RuCo6 (C2/m)

The starting structure is that of Co (Fm-3m), with 1/7 of the Co replaced by Ru in one ordered arrangement.

How was it computed?
The DFT code relaxed the cell in PBEsol, with the DFT code's soft PAW datasets, plane waves to 420 eV, Gaussian smearing of 0.1 eV. A copy was also relaxed with the machine-learned potential PET-OMat-S.

Computing times, on virtual CPUs of a shared Intel Xeon (Granite Rapids) server
Method | k-points | One run
PBEsol | 13×13×8 | 88 s on 16 CPUs
PET-OMat-S | n/a | under 1 s on 1 CPU
One run is the wall time to compute the 7-atom cell from scratch, at fixed geometry with those k-points, plus any analysis of its bands, orbitals and charges, which differs between methods.

The density of states is a broadened average over interpolated bands, and can be 20% or more from the value at the Fermi level itself. Bulk RuCo6 was computed with parallel spins. At its relaxed geometry under PBEsol, the lower of two antiparallel starts ends within 15 meV per magnetic atom, so the true order is left open.

Where are the atoms?
The crystal is monoclinic (C2/m). Its primitive cell in fractional coordinates:
a, b, c = 4.301, 4.301, 5.533 Å; α, β, γ = 97.22°, 97.22°, 47.93°
Co 0.8554 0.8554 0.5678
Co 0.4273 0.4273 0.2926
Co 0.5727 0.5727 0.7074
Co 0.1446 0.1446 0.4322
Co 0.7156 0.7156 0.1454
Co 0.2844 0.2844 0.8546
Ru 0 0 0

What does the calculation predict?
Property | Method and value
Formation energy (eV/atom) | PBEsol gives 0.103, PET-OMat-S gives 0.103
Spin moment per atom (μB) | PBEsol gives 1.15
Volume per atom (Å³) | PBEsol gives 10.75, PET-OMat-S gives 11.30
Bulk modulus (GPa) | PET-OMat-S gives 155
Density of states at E_F (states/eV per atom) | PBEsol gives 1.46

It has no band gap in PBEsol, and the states at the Fermi level are mainly Co d.

What is known of its stability?
At 0 K, PET-OMat-S finds no imaginary vibration in a supercell of 56 atoms. In PBEsol it is unstable against its elements.